Magnetic moments of CuFeVO4 (C2221)

The starting structure is that of LiFeNbO4 (C2), with Nb replaced by V, and Li replaced by Cu.

Method
VASP relaxed the atoms and the lattice in PBE+U, with PBE PAW potentials (O, V_pv, Fe_pv, Cu), a 520 eV cutoff, Gaussian smearing of 0.05 eV, U = 3.25 eV on V d, U = 5.3 eV on Fe d and 4×4×3 k-points along the computed cell's own vectors. r2SCAN was run once at that geometry, with no U, from the same starting spins. The spins are collinear and spin–orbit coupling is left out, so no moment has an orbital part. An atom's moment is the part within a sphere round it, so the atoms' moments needn't add up to the cell's. In a test, such moments on V to Ni lay typically 0.2 to 0.4 μB from measured ordered moments. In a test, a search of spin orders like the one below ended with antiparallel spins for three in four known antiferromagnets, and with parallel ones for seven in eight ferromagnets.

Computing times, on virtual CPUs of a shared Intel Xeon server
Method | k-points | Work | Runs | Total CPU time
PBE+U (VASP) | 4×4×3 | 1 cell of 28 atoms, relaxed | 14 | 29 h
r2SCAN (VASP) | 4×4×3 | 1 cell of 28 atoms, fixed geometry | 1 | 2.2 h
A total includes any relaxation, mostly from another method's geometry, and further runs for band edges, spin states, other properties or references, whose cells and meshes can differ.

The PBE+U formation energy is against the pure elements, each relaxed by the same method but with no U on V or Fe. It includes the fitted corrections of Wang et al. (2021) that the Materials Project uses: −0.687 eV for each O, −1.700 eV for each V and −2.256 eV for each Fe. In a test on known compounds, such values lay typically 0.05 eV per atom from measured enthalpies, and over 0.18 in one case of ten. It doesn't show whether the crystal is stable against other compounds.

Structure
The crystal is orthorhombic (C2221). Its 28-atom cell in fractional coordinates:
a, b, c = 6.022, 6.022, 8.819 Å; α, β, γ = 90°, 90°, 84.63°
O 0.7274 0.9693 0.6384
O 0.2423 0.0023 0.6104
O 0.0307 0.2726 0.3616
O 0.0023 0.2423 0.8896
O 0.9977 0.7577 0.3896
O 0.9693 0.7274 0.8616
O 0.7577 0.9977 0.1104
O 0.2726 0.0307 0.1384
O 0.5114 0.2496 0.3738
O 0.522 0.2653 0.8761
O 0.7504 0.4886 0.6262
O 0.2652 0.522 0.6239
O 0.7347 0.478 0.1239
O 0.2496 0.5114 0.1262
O 0.4886 0.7504 0.8738
O 0.478 0.7348 0.3761
V 0.7558 0.2442 0
V 0.2705 0.2705 0.25
V 0.7295 0.7295 0.75
V 0.2442 0.7558 0.5
Fe 0.2415 0.4962 0.876
Fe 0.5038 0.7585 0.124
Fe 0.4962 0.2415 0.624
Fe 0.7585 0.5038 0.376
Cu 0.7656 0.011 0.3753
Cu 0.2343 0.9891 0.8753
Cu 0.989 0.2344 0.6247
Cu 0.0109 0.7657 0.1247

Spin moments in μB, in the same order of atoms:
PBE+U: −0.01 −0.01 0.01 0.01 0.01 0.01 −0.01 −0.01 0.00 0.00 0.00 0.00 0.00 0.00 0.00 0.00 0.00 0.00 0.00 0.00 3.72 −3.72 −3.72 3.72 0.00 0.00 0.00 0.00
r2SCAN: −0.03 −0.02 0.03 0.02 0.02 0.03 −0.02 −0.03 −0.01 0.00 0.01 0.00 0.00 0.01 −0.01 0.00 0.00 0.00 0.00 0.00 3.61 −3.61 −3.61 3.61 0.00 0.00 0.00 0.00

Results
Net spin moment of the 28-atom cell: PBE+U gives 0.00 μB, r2SCAN gives 0.00 μB
Formation energy: PBE+U gives −1.735 eV/atom
Volume: PBE+U gives 11.37 Å³ per atom

In PBE+U the state given has antiparallel spins that cancel, and a gap at the computed k-points. Its spins started with sizes of 5 μB on Fe. The crystal was first relaxed from a start with parallel spins, and two other patterns of signs were then tried at that geometry. The lower lay 1 meV per atom of Fe below the first state, so it was relaxed in its turn and is the one given. The first had parallel spins, with a net moment of 16.00 μB for this cell. So small a difference leaves the true order open. The relaxation kept the symmetry of the atoms and their starting spins. Any distortions of under 0.02 Å were then averaged out. The crystal started in the space group C2 and ended in C2221. That change may belong to this one state at 0 K, and need not be seen in a sample.